Relaxed structures from a DFT study of As on N's site in Si3N4 (P31c)

They can include metastable forms and reference structures, such as a clean host or a free molecule. Learned potentials proposed many of the starting structures, and made any amorphous part.

A periodic cell (AsN47Si36, charge +1, atomic moments summing to 0.6 μB), relaxed in r2SCAN:
84
Lattice="3.8763 -6.7139 5.6197 -7.7525 0 5.6197 -3.8763 -6.7139 -5.6197" pbc="T T T"
As -3.874 -6.716 -3.942
N -2.527 -8.96 -2.525
N -6.483 -6.757 -2.524
N -2.598 -4.433 -2.524
N -5.009 -9.35 -1.318
N -3.869 -6.717 -1.293
N -1.018 -6.385 -1.317
N -5.58 -4.414 -1.317
N -1.671 -11.163 -1.231
Si -3.542 -8.438 -1.209
N -8.816 -6.397 -1.23
Si -5.524 -6.14 -1.208
Si -2.542 -5.572 -1.208
N -1.12 -2.592 -1.232
Si -1.356 -9.921 -0.052
Si -7.9 -7.291 -0.051
Si -2.351 -2.938 -0.051
Si -6.136 -9.623 -0.02
Si -0.22 -7.228 -0.02
Si -5.252 -3.301 -0.019
N -2.645 -8.792 0.193
N -6.278 -6.74 0.193
N -2.685 -4.619 0.194
N -1.158 -10.591 1.541
N -5.557 -9.032 1.514
N -8.581 -7.127 1.541
N -1.021 -7.023 1.514
N -5.027 -4.095 1.516
N -1.868 -2.431 1.541
Si -2.554 -7.828 1.629
Si -5.489 -7.301 1.629
N -3.87 -6.717 1.613
Si -3.565 -5.023 1.629
Si 0.364 -11.321 1.688
Si -9.976 -8.078 1.688
Si -1.996 -0.748 1.689
N -3.884 -11.177 2.488
N -7.724 -4.473 2.489
N 0 -4.501 2.488
Si -4.196 -12.843 2.831
Si -2.33 -10.488 2.802
Si -5.228 -10.135 2.805
Si -7.904 -6.163 2.802
Si -0.232 -6.186 2.805
Si 1.598 -3.937 2.833
Si -6.148 -3.832 2.805
Si -1.373 -3.499 2.802
Si -9.011 -3.371 2.83
N -6.484 -11.325 3.046
N -2.681 -8.818 3.028
N -6.283 -6.697 3.027
N 1.427 -6.677 3.046
N -2.644 -4.638 3.028
N -6.552 -2.149 3.047
N -5.029 -9.283 4.309
N -1.067 -6.438 4.311
N -5.511 -4.43 4.31
Si -5.484 -6.148 4.45
Si -2.57 -5.604 4.45
Si -6.443 -12.262 4.514
Si -3.555 -8.399 4.45
N -3.87 -6.717 4.488
Si 2.219 -6.175 4.514
Si -7.385 -1.716 4.514
N -0.039 -8.982 5.249
N -7.746 -8.902 5.249
N -3.823 -2.268 5.25
Si -6.156 -9.502 5.581
Si -0.313 -7.305 5.582
Si -5.138 -3.345 5.581
N -6.505 -11.169 5.84
N -2.642 -8.842 5.84
N 1.306 -6.773 5.842
N -6.323 -6.717 5.84
N -2.643 -4.592 5.84
N -6.408 -2.208 5.841
N -5.547 -8.99 7.15
N -1.061 -7.035 7.152
N -4.999 -4.123 7.154
Si -2.581 -7.861 7.276
Si -5.505 -7.262 7.275
N -3.87 -6.717 7.311
Si -3.524 -5.029 7.275
N -3.869 -6.717 10.191

A periodic cell (AsN47Si36, charge +4), relaxed in r2SCAN:
84
Lattice="3.8763 -6.7139 5.6197 -7.7525 0 5.6197 -3.8763 -6.7139 -5.6197" pbc="T T T"
N -3.878 -6.722 -3.948
N -2.624 -8.828 -2.567
N -6.322 -6.654 -2.589
N -2.605 -4.579 -2.581
N -1.672 -11.147 -1.277
N -5.05 -9.319 -1.286
Si -3.614 -8.346 -1.275
N -1.023 -6.389 -1.287
N -8.754 -6.28 -1.272
N -5.57 -4.372 -1.258
N -1.163 -2.588 -1.277
Si -5.518 -6.101 -1.152
N -3.864 -6.681 -1.142
Si -2.525 -5.557 -1.145
Si -0.735 -10.346 -0.09
Si -6.278 -9.552 -0.029
Si -7.985 -7.204 0.001
Si -0.203 -7.207 -0.029
Si -5.223 -3.244 0.031
Si -2.302 -2.871 -0.007
N -6.324 -6.727 0.215
N -2.656 -4.557 0.227
As -3.628 -10.555 0.306
N -1.141 -10.803 1.538
N -5.496 -9.031 1.473
N -8.801 -6.955 1.515
N -1.019 -7.015 1.502
N -5.038 -4.077 1.539
N -1.688 -2.299 1.535
Si -10.295 -7.819 1.632
Si -5.506 -7.262 1.635
N -3.868 -6.692 1.643
Si -3.57 -4.961 1.635
Si -1.639 -0.575 1.646
Si 0.323 -11.769 1.738
Si -2.53 -7.684 1.843
N -3.831 -11.098 2.374
N -7.742 -4.455 2.495
N 0.022 -4.467 2.529
Si -4.084 -12.873 2.796
Si -5.269 -10.105 2.825
Si -0.204 -6.161 2.818
Si -7.963 -6.136 2.799
Si -6.175 -3.798 2.815
Si 1.595 -3.805 2.786
Si -1.359 -3.46 2.759
Si -9.075 -3.412 2.82
Si -2.209 -10.473 2.856
N -6.515 -11.271 3.013
N -6.327 -6.705 3.022
N 1.417 -6.714 3.018
N -2.63 -4.595 3.019
N -6.529 -2.111 3.043
N -2.629 -8.816 3.067
N -4.997 -9.339 4.341
N -1.039 -6.404 4.329
N -5.564 -4.386 4.341
Si -6.454 -12.297 4.403
N -3.875 -6.697 4.45
Si 2.242 -6.22 4.431
Si -5.505 -6.111 4.443
Si -2.567 -5.573 4.445
Si -3.549 -8.382 4.503
Si -7.434 -1.703 4.459
N -7.732 -8.883 5.257
N 0.002 -8.938 5.31
N -3.926 -2.18 5.288
Si -6.123 -9.484 5.624
Si -0.239 -7.267 5.617
Si -5.257 -3.257 5.611
N -6.809 -11.18 5.759
N -6.315 -6.726 5.832
N -2.655 -4.537 5.825
N -2.619 -8.798 5.861
N 1.403 -6.696 5.851
N -6.529 -2.11 5.859
N -1.03 -6.968 7.15
N -5.021 -4.065 7.148
N -5.536 -9.009 7.152
Si -3.566 -4.994 7.24
Si -2.554 -7.809 7.286
Si -5.487 -7.269 7.255
N -3.867 -6.684 7.269
N -3.868 -6.709 10.077

A periodic cell (AsN47Si36, charge +3, atomic moments summing to 0.7 μB), relaxed in r2SCAN:
84
Lattice="3.8763 -6.7139 5.6197 -7.7525 0 5.6197 -3.8763 -6.7139 -5.6197" pbc="T T T"
N -3.886 -6.74 -3.954
N -2.645 -8.847 -2.595
N -6.327 -6.681 -2.585
N -2.589 -4.605 -2.583
N -5.206 -9.217 -1.419
Si -3.709 -8.321 -1.387
N -1.625 -11.159 -1.297
N -1.024 -6.41 -1.275
N -8.791 -6.35 -1.255
N -1.171 -2.609 -1.292
N -3.881 -6.661 -1.166
Si -5.529 -6.11 -1.154
N -5.547 -4.394 -1.225
Si -2.527 -5.571 -1.144
Si -0.736 -10.406 -0.064
Si -6.283 -9.594 -0.096
Si -8.001 -7.229 0.018
Si -0.224 -7.237 -0.004
Si -5.225 -3.257 0.043
Si -2.32 -2.877 -0.027
N -6.336 -6.751 0.217
N -2.658 -4.566 0.223
As -3.518 -9.759 0.478
N -5.32 -9.076 1.393
N -8.816 -6.972 1.525
N -1.038 -7.038 1.517
N -1.691 -2.311 1.494
N -1.125 -10.823 1.586
Si -10.309 -7.839 1.619
Si -5.478 -7.245 1.621
Si -3.562 -4.991 1.637
N -5.032 -4.097 1.55
Si -1.654 -0.585 1.634
Si 0.322 -11.784 1.747
N -3.86 -6.7 1.656
Si -2.551 -7.8 1.785
N -7.735 -4.482 2.494
N 0.001 -4.478 2.542
N -3.838 -11.164 2.583
Si -1.386 -3.469 2.724
Si -4.088 -12.881 2.823
Si -7.973 -6.163 2.807
Si -0.231 -6.177 2.827
Si -6.173 -3.816 2.819
Si 1.581 -3.834 2.816
Si -9.071 -3.438 2.812
Si -2.24 -10.519 2.893
Si -5.218 -10.175 2.864
N -6.524 -11.277 3.01
N -6.337 -6.758 3.017
N 1.402 -6.721 3.02
N -2.637 -4.613 3.019
N -2.602 -8.836 3.136
N -6.531 -2.132 3.05
N -5.035 -9.307 4.341
N -1.043 -6.412 4.348
N -5.578 -4.419 4.346
Si -6.47 -12.319 4.405
Si 2.228 -6.208 4.435
Si -5.511 -6.149 4.445
Si -2.567 -5.596 4.443
Si -3.55 -8.396 4.521
N -3.882 -6.712 4.466
Si -7.447 -1.721 4.458
N -7.767 -8.914 5.282
N -0.015 -8.94 5.316
N -3.943 -2.211 5.356
Si -6.15 -9.491 5.627
Si -0.237 -7.258 5.631
Si -5.281 -3.295 5.628
N -6.795 -11.207 5.766
N -6.325 -6.767 5.832
N 1.406 -6.718 5.841
N -2.678 -4.555 5.812
N -2.64 -8.83 5.891
N -6.544 -2.136 5.854
N -5.541 -9.028 7.155
N -1.034 -6.985 7.167
Si -3.575 -5.006 7.237
N -5.048 -4.101 7.154
Si -2.555 -7.823 7.297
Si -5.496 -7.286 7.268
N -3.872 -6.701 7.278
N -3.881 -6.732 10.077

A periodic cell (AsN47Si36, charge -1, atomic moments summing to 0.4 μB), relaxed in r2SCAN:
84
Lattice="3.8763 -6.7139 5.6197 -7.7525 0 5.6197 -3.8763 -6.7139 -5.6197" pbc="T T T"
N -3.769 -6.704 -4.059
N -2.55 -8.84 -2.681
N -6.31 -6.631 -2.597
N -2.547 -4.599 -2.613
Si -3.862 -8.272 -1.648
N -1.481 -11.2 -1.38
N -8.748 -6.388 -1.291
N -1.003 -6.409 -1.279
N -5.577 -4.34 -1.265
N -1.134 -2.615 -1.312
N -3.893 -6.591 -1.212
Si -5.512 -6.052 -1.174
Si -2.53 -5.581 -1.184
Si -2.3 -2.887 -0.052
Si -1.164 -10.121 -0.049
Si -6.223 -9.603 -0.029
Si -0.199 -7.259 0.004
Si -7.939 -7.246 -0.026
Si -5.211 -3.232 -0.004
As -3.096 -9.232 0.238
N -6.309 -6.706 0.205
N -2.654 -4.572 0.19
N -5.668 -9.015 1.544
N -8.732 -6.99 1.499
N -0.995 -6.981 1.538
N -5.002 -4.062 1.519
N -1.696 -2.372 1.463
Si 0.399 -11.744 1.639
N -1.049 -10.832 1.566
Si -10.237 -7.839 1.568
Si -5.511 -7.286 1.631
Si -3.559 -5.011 1.61
N -3.895 -6.685 1.682
Si -2.533 -7.767 1.754
Si -1.5 -0.662 1.761
N -3.849 -11.139 2.534
N -7.703 -4.476 2.482
N 0.039 -4.459 2.555
Si -1.394 -3.479 2.748
Si -4.058 -12.829 2.802
Si -2.252 -10.487 2.794
Si -5.224 -10.133 2.801
Si -7.949 -6.162 2.805
Si -0.178 -6.15 2.837
Si -6.139 -3.82 2.796
Si 1.635 -3.816 2.809
Si -9.045 -3.437 2.786
N -6.473 -11.315 3.008
N -6.313 -6.694 3.033
N 1.444 -6.734 3.037
N -2.606 -4.681 2.984
N -6.5 -2.138 3.021
N -2.554 -8.797 3.138
N -1.406 -2.586 4.197
N -5.001 -9.31 4.329
N -5.528 -4.407 4.322
Si -6.408 -12.308 4.43
N -0.979 -6.388 4.371
Si -5.48 -6.138 4.447
Si -2.528 -5.599 4.449
Si -7.405 -1.718 4.433
Si -3.527 -8.407 4.493
N -3.851 -6.714 4.479
Si 2.308 -6.192 4.456
N -7.689 -8.936 5.302
N 0.014 -8.926 5.279
N -3.903 -2.222 5.307
Si -6.122 -9.588 5.609
Si -0.143 -7.239 5.643
Si -5.216 -3.284 5.603
N -6.508 -11.272 5.805
N -6.303 -6.725 5.841
N -2.668 -4.578 5.822
N -6.493 -2.143 5.802
N -2.62 -8.817 5.883
N 1.512 -6.762 5.872
N -5.507 -9.024 7.134
N -5.021 -4.119 7.117
N -0.99 -6.992 7.156
Si -2.518 -7.814 7.278
Si -5.476 -7.29 7.262
N -3.848 -6.709 7.276
Si -3.546 -5.01 7.255
N -3.815 -6.746 10.053

A periodic cell (AsN47Si36, charge -2), relaxed in r2SCAN:
84
Lattice="3.8763 -6.7139 5.6197 -7.7525 0 5.6197 -3.8763 -6.7139 -5.6197" pbc="T T T"
N -3.735 -6.682 -4.099
Si -5.254 -7.504 -3.628
N -2.516 -8.826 -2.67
N -6.335 -6.603 -2.566
N -2.561 -4.59 -2.607
Si -3.989 -8.229 -1.796
N -1.502 -11.197 -1.357
N -8.761 -6.383 -1.285
N -1.015 -6.394 -1.268
N -5.621 -4.314 -1.26
N -1.149 -2.614 -1.297
N -3.925 -6.564 -1.189
Si -5.534 -6.022 -1.154
Si -2.558 -5.583 -1.18
Si -1.202 -10.101 -0.038
Si -6.242 -9.627 -0.006
Si -0.231 -7.261 0.019
Si -7.944 -7.24 -0.023
Si -5.235 -3.216 -0.003
Si -2.339 -2.878 -0.047
As -3.129 -9.148 0.18
N -6.323 -6.696 0.223
N -2.687 -4.569 0.186
N -8.718 -6.985 1.504
N -5.019 -4.051 1.523
N -1.784 -2.421 1.48
Si 0.388 -11.738 1.636
N -1.062 -10.819 1.571
N -5.695 -9.014 1.559
Si -10.223 -7.829 1.579
Si -5.526 -7.286 1.641
N -1.001 -6.963 1.562
Si -3.579 -5.01 1.61
Si -2.543 -7.752 1.748
N -3.919 -6.68 1.7
N -3.875 -11.131 2.522
N -7.715 -4.469 2.495
N 0.032 -4.452 2.562
Si -4.067 -12.825 2.801
Si -2.279 -10.476 2.78
Si -5.245 -10.131 2.807
Si -7.96 -6.156 2.817
Si -6.151 -3.812 2.805
Si 1.623 -3.797 2.832
Si -1.423 -3.502 2.766
Si -9.061 -3.432 2.8
Si -0.18 -6.138 2.858
N -6.494 -11.314 3.019
N -6.327 -6.69 3.046
N -2.627 -4.712 2.989
N -6.517 -2.133 3.033
N -2.58 -8.784 3.133
N 1.437 -6.727 3.051
N -5.015 -9.307 4.334
N -5.544 -4.405 4.331
N -1.414 -2.685 4.253
Si -6.422 -12.304 4.444
N -0.991 -6.381 4.388
Si -7.424 -1.708 4.447
Si -3.543 -8.404 4.495
N -3.871 -6.716 4.493
Si 2.284 -6.195 4.5
Si -5.497 -6.137 4.461
Si -2.542 -5.607 4.464
N -7.697 -8.935 5.314
N -0.019 -8.916 5.266
N -3.916 -2.222 5.323
Si -6.133 -9.581 5.617
Si -5.231 -3.284 5.617
Si -0.121 -7.226 5.661
N -6.505 -11.259 5.812
N -2.707 -4.595 5.843
N -6.501 -2.136 5.808
N -2.647 -8.811 5.894
N 1.513 -6.777 5.896
N -6.326 -6.726 5.85
N -5.517 -9.02 7.145
N -5.043 -4.122 7.13
N -1.005 -6.994 7.165
Si -2.533 -7.809 7.287
Si -5.498 -7.285 7.276
N -3.869 -6.713 7.287
Si -3.575 -5.016 7.273
N -3.828 -6.739 10.048

A periodic cell (AsN95Si72), relaxed in r2SCAN:
168
Lattice="0 13.4278 0 11.6288 6.7139 0 -3.8763 6.7139 -11.2395" pbc="T T T"
Si -2.257 10.532 -11.226
Si 3.667 12.888 -11.234
Si 7.529 19.572 -11.227
Si 2.527 23.601 -11.231
N -2.674 8.843 -11.024
N 1.255 11.33 -11.005
N -2.456 13.4 -11.013
N 5.317 13.411 -11.034
N 1.21 15.582 -11.045
N -2.644 17.995 -11.015
N 1.419 20.123 -11.025
N 5.081 22.276 -11.02
As 4.632 17.456 -10.843
N 2.723 9.35 -9.704
N -1.662 11.11 -9.695
N 2.865 13.144 -9.699
N -1.153 16.035 -9.713
N 2.085 17.835 -9.687
N -1.029 19.843 -9.71
N 6.737 19.84 -9.691
N 6.067 24.541 -9.717
Si 1.334 12.32 -9.585
Si -1.616 12.849 -9.595
Si 6.132 12.85 -9.602
N 0.013 13.436 -9.593
N 7.775 13.393 -9.591
Si 0.329 15.137 -9.606
Si 8.129 15.076 -9.559
N 6.681 15.979 -9.639
Si -2.544 18.994 -9.604
Si 2.232 19.568 -9.589
Si 4.186 21.856 -9.588
N 3.862 20.166 -9.538
Si 5.208 19.063 -9.438
N 0.017 8.952 -8.742
N 7.763 22.378 -8.749
N 3.892 15.689 -8.635
Si -0.221 7.266 -8.424
Si 1.582 9.61 -8.427
Si -1.324 9.987 -8.415
Si 3.668 13.994 -8.411
Si -2.292 16.308 -8.437
Si 5.496 16.331 -8.384
Si 2.51 16.714 -8.408
Si 7.551 20.698 -8.419
Si 6.409 23.412 -8.446
N -2.577 8.808 -8.194
N 1.216 11.297 -8.206
N -2.441 13.444 -8.21
N 5.312 13.457 -8.214
N 1.25 15.538 -8.21
N -2.65 17.992 -8.22
N 1.419 20.167 -8.202
N 5.132 22.256 -8.212
N 5.185 18.03 -8.055
N -1.016 7.012 -6.89
N 2.193 9.025 -6.898
N -1.153 10.808 -6.887
N 6.595 10.81 -6.923
N 2.842 13.72 -6.895
N -1.678 15.733 -6.909
N 6.101 15.733 -6.862
N 2.712 17.541 -6.879
N 6.737 20.459 -6.89
Si 2.253 7.291 -6.783
Si 0.321 11.726 -6.781
Si 8.072 11.72 -6.812
N 0.005 13.424 -6.779
N 7.766 13.42 -6.791
Si -1.622 14.002 -6.785
Si 6.138 14.003 -6.786
Si 1.32 14.545 -6.786
Si 9.086 14.539 -6.77
N 3.885 20.139 -6.757
Si 5.199 21.264 -6.787
Si 4.195 18.434 -6.713
N 3.869 11.188 -5.95
N 0.008 17.899 -5.936
N 7.754 17.906 -5.912
Si 5.442 10.539 -5.657
Si -0.206 6.157 -5.622
Si 2.526 10.152 -5.624
Si 3.653 12.872 -5.625
Si -1.342 16.863 -5.64
Si 6.408 16.868 -5.592
Si 1.572 17.247 -5.611
Si 9.327 17.247 -5.615
Si 7.536 19.595 -5.612
N 1.43 6.69 -5.397
N 5.084 8.852 -5.411
N 1.248 11.309 -5.397
N 9.011 11.309 -5.443
N 5.294 13.406 -5.415
N 1.213 15.558 -5.402
N 8.966 15.559 -5.393
N 9.181 20.117 -5.402
N 5.114 18.004 -5.334
N -1.159 2.618 -4.11
N -1.024 6.401 -4.098
N 2.713 9.324 -4.096
N 6.065 11.111 -4.142
N 2.851 13.119 -4.09
N 6.607 16.049 -4.063
N 2.178 17.824 -4.077
N 9.956 17.818 -4.09
N 6.725 19.849 -4.084
Si 2.241 6.128 -3.97
N 3.869 6.703 -3.97
Si 4.18 8.4 -3.997
Si 1.32 12.3 -3.973
Si 9.072 12.305 -4.036
Si 6.114 12.848 -3.996
N 0.002 13.422 -3.969
N 7.751 13.42 -3.996
Si 0.313 15.126 -3.979
Si 8.07 15.122 -3.97
Si 10.003 19.55 -3.984
Si 5.199 19.026 -3.947
N 0.003 8.932 -3.116
N 7.754 8.956 -3.067
N 3.882 15.678 -3.136
Si 6.354 9.978 -2.864
Si -0.228 7.245 -2.805
Si 7.532 7.26 -2.796
Si 1.575 9.587 -2.814
Si 9.346 9.596 -2.814
Si 3.655 13.991 -2.825
Si 5.449 16.331 -2.804
Si 2.53 16.698 -2.808
Si 10.287 16.691 -2.815
N 8.94 11.29 -2.671
N 1.416 6.72 -2.582
N 5.115 8.793 -2.622
N 1.215 11.273 -2.596
N 5.298 13.478 -2.615
N 1.257 15.533 -2.599
N 9.01 15.535 -2.592
N 5.101 18.017 -2.567
N 9.164 20.124 -2.601
N 10.121 8.943 -1.381
N 6.384 10.935 -1.439
Si 7.909 11.796 -1.391
N 2.744 4.08 -1.271
N 6.721 7.016 -1.27
N 2.187 9.015 -1.28
N 2.858 13.747 -1.285
N 10.588 13.703 -1.27
N 6.037 15.767 -1.262
N 10.471 17.508 -1.282
Si 4.203 5.017 -1.152
N 3.874 6.713 -1.159
Si 10.032 7.236 -1.204
Si 2.243 7.283 -1.162
Si 5.191 7.836 -1.178
Si 0.324 11.694 -1.168
N 0.03 13.387 -1.164
N 7.718 13.489 -1.218
Si 6.09 14.042 -1.175
Si 1.32 14.538 -1.178
Si 9.071 14.552 -1.165
N 0.048 4.466 -0.308
N 3.829 11.203 -0.315
N 7.758 17.913 -0.311
Si 10.485 9.974 -0.023
Si 2.514 10.14 -0.001
Si 5.4 10.567 -0.04
Si 3.648 12.887 -0.003
Si 9.325 17.25 -0.005

A periodic cell (AsN95Si72, charge +2), relaxed in r2SCAN:
168
Lattice="0 13.4278 0 11.6288 6.7139 0 -3.8763 6.7139 -11.2395" pbc="T T T"
Si -2.273 10.632 -11.238
Si 3.653 12.877 -11.238
Si -1.378 16.846 -11.225
Si -0.236 19.619 -11.22
Si 7.515 19.614 -11.237
Si 2.523 23.597 -11.238
N -2.921 8.922 -11.091
N 1.209 15.579 -11.061
N 1.248 11.326 -11.008
N -2.453 13.373 -11.027
N 5.303 13.401 -11.024
N -2.646 18.002 -11.015
N 1.424 20.119 -11.029
N 5.087 22.282 -11.025
As 4.409 17.363 -10.766
N 2.512 17.79 -9.88
N 2.723 9.342 -9.711
N -1.671 11.107 -9.697
N 2.861 13.14 -9.7
N -1.159 16.022 -9.709
N 6.735 19.82 -9.698
N -1.057 19.87 -9.71
N 6.069 24.529 -9.723
Si 1.332 12.313 -9.587
Si 6.121 12.827 -9.597
Si -1.615 12.856 -9.589
N 0.015 13.436 -9.598
N 7.762 13.385 -9.586
Si 0.325 15.133 -9.619
N 6.66 15.992 -9.63
Si -2.553 18.985 -9.594
Si 2.303 19.619 -9.633
Si 4.206 21.885 -9.59
Si 8.097 15.049 -9.48
N 3.91 20.186 -9.549
Si 5.222 19.059 -9.414
N 0.026 8.937 -8.754
N 7.763 22.37 -8.756
N 3.929 15.654 -8.637
Si -0.212 7.252 -8.427
Si 1.586 9.61 -8.433
Si -1.307 9.983 -8.414
Si 3.679 13.953 -8.405
Si -2.295 16.3 -8.427
Si 5.51 16.321 -8.354
Si 2.577 16.668 -8.387
Si 7.549 20.694 -8.417
Si 6.416 23.41 -8.445
N -2.561 8.799 -8.191
N 1.208 11.291 -8.21
N -2.445 13.442 -8.212
N 5.32 13.432 -8.204
N 1.26 15.569 -8.236
N -2.645 17.986 -8.21
N 1.429 20.095 -8.236
N 5.137 22.261 -8.207
N 5.171 18.013 -8.055
N -1.003 7.007 -6.892
N 2.186 9.003 -6.912
N -1.153 10.806 -6.893
N 6.597 10.809 -6.926
N 2.837 13.724 -6.899
N -1.681 15.73 -6.899
N 6.116 15.72 -6.856
N 2.708 17.541 -6.897
N 6.729 20.443 -6.899
Si 2.252 7.269 -6.796
Si 0.319 11.728 -6.783
Si 8.072 11.712 -6.798
N 0.004 13.429 -6.794
N 7.774 13.416 -6.785
Si -1.626 14 -6.785
Si 6.141 13.986 -6.774
Si 9.1 14.527 -6.753
Si 1.315 14.551 -6.797
N 3.886 20.131 -6.771
Si 5.199 21.263 -6.787
Si 4.195 18.434 -6.701
N 3.857 11.184 -5.96
N -0.005 17.895 -5.939
N 7.752 17.9 -5.919
Si 5.431 10.537 -5.672
Si -0.211 6.15 -5.617
Si 2.516 10.139 -5.633
Si 3.641 12.868 -5.622
Si -1.353 16.86 -5.628
Si 6.413 16.861 -5.584
Si 9.326 17.244 -5.618
Si 1.558 17.25 -5.617
Si 7.532 19.587 -5.616
N 1.428 6.676 -5.411
N 5.077 8.85 -5.416
N 1.243 11.303 -5.402
N 8.998 11.3 -5.415
N 5.283 13.402 -5.411
N 1.204 15.562 -5.414
N 8.965 15.556 -5.392
N 9.175 20.116 -5.406
N 5.112 17.993 -5.334
N 6.059 11.108 -4.158
N -1.165 2.621 -4.09
N -1.028 6.401 -4.093
N 2.706 9.319 -4.102
N 2.84 13.119 -4.085
N 6.599 16.04 -4.062
N 2.172 17.824 -4.087
N 9.951 17.819 -4.095
N 6.717 19.846 -4.091
Si 2.238 6.128 -3.978
N 3.865 6.697 -3.977
Si 4.169 8.394 -4.008
Si 1.312 12.294 -3.98
Si 9.071 12.307 -4.015
Si 6.104 12.842 -3.997
N -0.004 13.421 -3.976
N 7.742 13.414 -3.981
Si 0.303 15.121 -3.996
Si 8.064 15.119 -3.969
Si 5.194 19.022 -3.95
Si 9.997 19.547 -3.992
N -0.001 8.94 -3.116
N 7.755 8.956 -3.07
N 3.869 15.678 -3.129
Si 6.346 9.958 -2.909
Si -0.23 7.256 -2.811
Si 7.523 7.255 -2.808
Si 1.572 9.592 -2.819
Si 9.334 9.607 -2.806
Si 3.647 13.994 -2.825
Si 5.442 16.331 -2.808
Si 2.519 16.7 -2.821
Si 10.28 16.695 -2.821
N 1.412 6.722 -2.59
N 5.109 8.786 -2.631
N 1.22 11.279 -2.593
N 8.958 11.301 -2.615
N 5.283 13.465 -2.609
N 1.236 15.541 -2.607
N 9.003 15.54 -2.596
N 5.09 18.013 -2.57
N 9.156 20.126 -2.608
N 6.368 10.927 -1.485
Si 7.874 11.798 -1.385
N 2.721 4.088 -1.276
N 6.72 7.013 -1.275
N 2.191 9.021 -1.279
N 10.037 8.957 -1.323
N 10.579 13.721 -1.274
N 2.847 13.776 -1.257
N 6.026 15.765 -1.265
N 10.466 17.516 -1.289
Si 4.202 5.017 -1.156
N 3.868 6.709 -1.162
Si 9.992 7.206 -1.2
Si 2.242 7.287 -1.175
Si 5.188 7.821 -1.194
Si 0.318 11.69 -1.172
N 0.004 13.389 -1.169
N 7.713 13.486 -1.205
Si 6.086 14.049 -1.188
Si 1.291 14.523 -1.219
Si 9.061 14.566 -1.171
N -0.03 4.499 -0.313
N 7.752 17.907 -0.315
N 3.842 11.208 -0.226
Si 5.396 10.536 -0.125
Si 10.86 9.714 -0.044
Si 9.323 17.252 -0.014
